Relaxed structures: Y4RuCu3

Films of Y4RuCu3 with (110) faces were cut to different thicknesses. Each has the bulk's composition, and bare surfaces. The in-plane lattice was held at the bulk's, and all atoms relaxed.

Y4RuCu3 (P4/mmm), relaxed in PBEsol:
{"group": "P4/mmm", "cell": {"a": 3.396, "c": 13.742}, "sites": [["Cu", "1d", 0.5, 0.5, 0.5], ["Cu", "2h", 0.5, 0.5, 0.2495], ["Ru", "1c", 0.5, 0.5, 0], ["Y", "2g", 0, 0, 0.1197], ["Y", "2g", 0, 0, 0.3732]]}

The (110) surface of Y4RuCu3 (P4/mmm), 4.8 Å film, relaxed in r2SCAN:
16
Lattice="13.8625 0 0 0 4.8614 0 0 0 15.4011" pbc="T T F"
Y 1.581 2.431 6.424
Y 5.171 2.431 6.412
Y 8.692 2.431 6.412
Y 12.281 2.431 6.424
Ru 0 0 6.758
Cu 3.43 0 6.908
Cu 6.931 0 6.896
Cu 10.432 0 6.908
Cu 3.43 2.431 8.493
Cu 6.931 2.431 8.505
Cu 10.432 2.431 8.493
Ru 0 2.431 8.644
Y 1.581 0 8.977
Y 5.171 0 8.989
Y 8.692 0 8.989
Y 12.281 0 8.977

The (110) surface of Y4RuCu3 (P4/mmm), 4.8 Å film, relaxed in PBEsol:
16
Lattice="13.7415 0 0 0 4.8021 0 0 0 15.4011" pbc="T T F"
Y 1.572 2.401 6.424
Y 5.118 2.401 6.418
Y 8.624 2.401 6.418
Y 12.169 2.401 6.424
Ru 0 0 6.78
Cu 3.396 0 6.916
Cu 6.871 0 6.916
Cu 10.346 0 6.916
Cu 3.396 2.401 8.485
Cu 6.871 2.401 8.485
Cu 10.346 2.401 8.485
Ru 0 2.401 8.621
Y 1.572 0 8.977
Y 5.118 0 8.983
Y 8.624 0 8.983
Y 12.169 0 8.977

The (110) surface of Y4RuCu3 (P4/mmm), 7.2 Å film, relaxed in r2SCAN:
24
Lattice="13.8625 0 0 0 4.8614 0 0 0 17.8021" pbc="T T F"
Y 1.617 2.431 6.445
Y 12.245 2.431 6.445
Y 5.174 2.431 6.454
Y 8.689 2.431 6.454
Ru 0 0 6.686
Cu 3.405 0 6.675
Cu 6.931 0 6.705
Cu 10.457 0 6.675
Y 1.638 0 8.901
Y 5.172 0 8.901
Y 8.691 0 8.901
Y 12.224 0 8.901
Ru 0 2.431 8.901
Cu 3.485 2.431 8.901
Cu 6.931 2.431 8.901
Cu 10.378 2.431 8.901
Ru 0 0 11.116
Cu 3.405 0 11.127
Cu 6.931 0 11.097
Cu 10.457 0 11.127
Y 5.174 2.431 11.349
Y 8.689 2.431 11.349
Y 1.617 2.431 11.357
Y 12.245 2.431 11.357

The (110) surface of Y4RuCu3 (P4/mmm), 7.2 Å film, relaxed in PBEsol:
24
Lattice="13.7415 0 0 0 4.8021 0 0 0 17.8021" pbc="T T F"
Y 1.603 2.401 6.461
Y 5.127 2.401 6.472
Y 8.615 2.401 6.472
Y 12.139 2.401 6.461
Ru 0 0 6.717
Cu 3.38 0 6.7
Cu 6.871 0 6.733
Cu 10.361 0 6.7
Y 1.627 0 8.901
Y 5.123 0 8.901
Y 8.618 0 8.901
Y 12.114 0 8.901
Ru 0 2.401 8.901
Cu 3.458 2.401 8.901
Cu 6.871 2.401 8.901
Cu 10.284 2.401 8.901
Ru 0 0 11.086
Cu 3.38 0 11.102
Cu 6.871 0 11.069
Cu 10.361 0 11.102
Y 1.603 2.401 11.341
Y 5.127 2.401 11.33
Y 8.615 2.401 11.33
Y 12.139 2.401 11.341

The (110) surface of Y4RuCu3 (P4/mmm), 9.6 Å film, relaxed in r2SCAN:
32
Lattice="13.8625 0 0 0 4.8614 0 0 0 20.2032" pbc="T T F"
Y 1.613 2.431 6.43
Y 5.175 2.431 6.362
Y 8.687 2.431 6.362
Y 12.249 2.431 6.43
Ru 0 0 6.718
Cu 3.419 0 6.737
Cu 6.931 0 6.713
Cu 10.444 0 6.737
Cu 3.494 2.431 8.617
Cu 6.931 2.431 8.578
Cu 10.368 2.431 8.617
Y 1.653 0 8.929
Y 5.198 0 8.917
Y 8.665 0 8.917
Y 12.209 0 8.929
Ru 0 2.431 8.866
Ru 0 0 11.338
Y 1.653 2.431 11.275
Y 5.198 2.431 11.286
Y 8.665 2.431 11.286
Y 12.209 2.431 11.275
Cu 3.494 0 11.586
Cu 6.931 0 11.625
Cu 10.368 0 11.586
Ru 0 2.431 13.485
Cu 3.419 2.431 13.466
Cu 6.931 2.431 13.491
Cu 10.444 2.431 13.466
Y 1.613 0 13.773
Y 5.175 0 13.842
Y 8.687 0 13.842
Y 12.249 0 13.773

The (110) surface of Y4RuCu3 (P4/mmm), 9.6 Å film, relaxed in PBEsol:
32
Lattice="13.7415 0 0 0 4.8021 0 0 0 20.2032" pbc="T T F"
Y 5.126 2.401 6.395
Y 8.615 2.401 6.395
Y 1.599 2.401 6.46
Y 12.143 2.401 6.46
Ru 0 0 6.77
Cu 3.394 0 6.775
Cu 6.871 0 6.759
Cu 10.348 0 6.775
Cu 3.464 2.401 8.636
Cu 6.871 2.401 8.587
Cu 10.277 2.401 8.636
Y 1.643 0 8.948
Y 5.148 0 8.937
Y 8.593 0 8.937
Y 12.098 0 8.948
Ru 0 2.401 8.867
Ru 0 0 11.336
Y 1.643 2.401 11.255
Y 5.148 2.401 11.266
Y 8.593 2.401 11.266
Y 12.098 2.401 11.255
Cu 3.464 0 11.567
Cu 6.871 0 11.617
Cu 10.277 0 11.567
Ru 0 2.401 13.433
Cu 3.394 2.401 13.428
Cu 6.871 2.401 13.444
Cu 10.348 2.401 13.428
Y 1.599 0 13.744
Y 12.143 0 13.744
Y 5.126 0 13.809
Y 8.615 0 13.809

The (110) surface of Y4RuCu3 (P4/mmm), 12.0 Å film, relaxed in r2SCAN:
40
Lattice="13.8625 0 0 0 4.8614 0 0 0 22.6042" pbc="T T F"
Y 1.626 2.431 6.44
Y 5.175 2.431 6.372
Y 8.688 2.431 6.372
Y 12.236 2.431 6.44
Ru 0 0 6.712
Cu 3.409 0 6.697
Cu 6.931 0 6.691
Cu 10.453 0 6.697
Cu 3.48 2.431 8.702
Cu 6.931 2.431 8.671
Cu 10.383 2.431 8.702
Y 1.653 0 8.912
Y 5.182 0 8.887
Y 8.68 0 8.887
Y 12.209 0 8.912
Ru 0 2.431 8.89
Ru 0 0 11.302
Cu 3.468 0 11.302
Cu 6.931 0 11.302
Cu 10.394 0 11.302
Y 1.667 2.431 11.302
Y 5.201 2.431 11.302
Y 8.661 2.431 11.302
Y 12.195 2.431 11.302
Y 1.653 0 13.692
Y 5.182 0 13.717
Y 8.68 0 13.717
Y 12.209 0 13.692
Ru 0 2.431 13.715
Cu 3.48 2.431 13.902
Cu 6.931 2.431 13.934
Cu 10.383 2.431 13.902
Ru 0 0 15.893
Cu 3.409 0 15.907
Cu 6.931 0 15.913
Cu 10.453 0 15.907
Y 1.626 2.431 16.164
Y 5.175 2.431 16.232
Y 8.688 2.431 16.232
Y 12.236 2.431 16.164

The (110) surface of Y4RuCu3 (P4/mmm), 12.0 Å film, relaxed in PBEsol:
40
Lattice="13.7415 0 0 0 4.8021 0 0 0 22.6042" pbc="T T F"
Y 5.127 2.401 6.419
Y 8.615 2.401 6.419
Y 1.61 2.401 6.487
Y 12.132 2.401 6.487
Ru 0 0 6.78
Cu 3.387 0 6.753
Cu 6.871 0 6.754
Cu 10.355 0 6.753
Cu 3.448 2.401 8.728
Cu 6.871 2.401 8.695
Cu 10.293 2.401 8.728
Y 1.643 0 8.943
Y 5.134 0 8.921
Y 8.608 0 8.921
Y 12.098 0 8.943
Ru 0 2.401 8.909
Ru 0 0 11.302
Cu 3.436 0 11.302
Cu 6.871 0 11.302
Cu 10.306 0 11.302
Y 1.654 2.401 11.302
Y 5.151 2.401 11.302
Y 8.591 2.401 11.302
Y 12.088 2.401 11.302
Y 1.643 0 13.661
Y 5.134 0 13.683
Y 8.608 0 13.683
Y 12.098 0 13.661
Ru 0 2.401 13.695
Cu 3.448 2.401 13.876
Cu 6.871 2.401 13.909
Cu 10.293 2.401 13.876
Ru 0 0 15.824
Cu 3.387 0 15.851
Cu 6.871 0 15.851
Cu 10.355 0 15.851
Y 1.61 2.401 16.118
Y 12.132 2.401 16.118
Y 5.127 2.401 16.185
Y 8.615 2.401 16.185
